Relaxed structures: Pt2CuAl

In Pt2CuAl, every Pt atom was replaced by Ni, Ru or Ag. Each began in the structure of Pt2CuAl, and the atoms and the lattice relaxed within its symmetry.

Pt2CuAl (Pmmm), relaxed in LDA (Quantum ESPRESSO):
{"group": "Pmmm", "cell": {"a": 2.803, "b": 3.406, "c": 5.564}, "sites": [["Al", "1h", 0.5, 0.5, 0.5], ["Cu", "1f", 0.5, 0.5, 0], ["Pt", "2q", 0, 0, 0.2501]]}

Pt2CuAl (Pmmm), relaxed in MS-B86bl (VASP):
{"group": "Pmmm", "cell": {"a": 2.822, "b": 3.453, "c": 5.594}, "sites": [["Al", "1h", 0.5, 0.5, 0.5], ["Cu", "1f", 0.5, 0.5, 0], ["Pt", "2q", 0, 0, 0.25]]}

Ni2CuAl (Pmmm), relaxed in LDA (Quantum ESPRESSO):
{"group": "Pmmm", "cell": {"a": 2.647, "b": 3.175, "c": 5.162}, "sites": [["Al", "1h", 0.5, 0.5, 0.5], ["Cu", "1f", 0.5, 0.5, 0], ["Ni", "2q", 0, 0, 0.2485]]}

Ni2CuAl (Pmmm), relaxed in MS-B86bl (VASP):
{"group": "Pmmm", "cell": {"a": 2.691, "b": 3.202, "c": 5.255}, "sites": [["Al", "1h", 0.5, 0.5, 0.5], ["Cu", "1f", 0.5, 0.5, 0], ["Ni", "2q", 0, 0, 0.249]]}

Ru2CuAl (started in Pmmm), unstable to distortion according to a learned potential, relaxed in PBEsol (VASP):
{"group": "P4/mmm", "cell": {"a": 2.963, "c": 5.856}, "sites": [["Al", "1d", 0.5, 0.5, 0.5], ["Cu", "1c", 0.5, 0.5, 0], ["Ru", "2g", 0, 0, 0.248]]}

Ru2CuAl (Pmmm), unstable to distortion according to a learned potential, relaxed in LDA (Quantum ESPRESSO):
{"group": "Pmmm", "cell": {"a": 2.937, "b": 2.94, "c": 5.813}, "sites": [["Al", "1h", 0.5, 0.5, 0.5], ["Cu", "1f", 0.5, 0.5, 0], ["Ru", "2q", 0, 0, 0.2473]]}

Ag2CuAl (Pmmm), relaxed in PBEsol (VASP):
{"group": "Pmmm", "cell": {"a": 2.903, "b": 3.641, "c": 5.635}, "sites": [["Ag", "2q", 0, 0, 0.2465], ["Al", "1h", 0.5, 0.5, 0.5], ["Cu", "1f", 0.5, 0.5, 0]]}

Ag2CuAl (Pmmm), relaxed in LDA (Quantum ESPRESSO):
{"group": "Pmmm", "cell": {"a": 2.88, "b": 3.579, "c": 5.581}, "sites": [["Ag", "2q", 0, 0, 0.2463], ["Al", "1h", 0.5, 0.5, 0.5], ["Cu", "1f", 0.5, 0.5, 0]]}

Ru2CuAl (Pmmm), held on the lattice of Pt2CuAl, relaxed in r2SCAN (VASP):
{"group": "Pmmm", "cell": {"a": 2.844, "b": 3.42, "c": 5.661}, "sites": [["Al", "1h", 0.5, 0.5, 0.5], ["Cu", "1f", 0.5, 0.5, 0], ["Ru", "2q", 0, 0, 0.248]]}

Ru2CuAl (Pmmm), held on the lattice of Pt2CuAl, relaxed in PBEsol (VASP):
{"group": "Pmmm", "cell": {"a": 2.826, "b": 3.432, "c": 5.611}, "sites": [["Al", "1h", 0.5, 0.5, 0.5], ["Cu", "1f", 0.5, 0.5, 0], ["Ru", "2q", 0, 0, 0.2464]]}

Ru2CuAl (Pmmm), held on the lattice of Pt2CuAl, relaxed in LDA (Quantum ESPRESSO):
{"group": "Pmmm", "cell": {"a": 2.803, "b": 3.406, "c": 5.564}, "sites": [["Al", "1h", 0.5, 0.5, 0.5], ["Cu", "1f", 0.5, 0.5, 0], ["Ru", "2q", 0, 0, 0.2452]]}
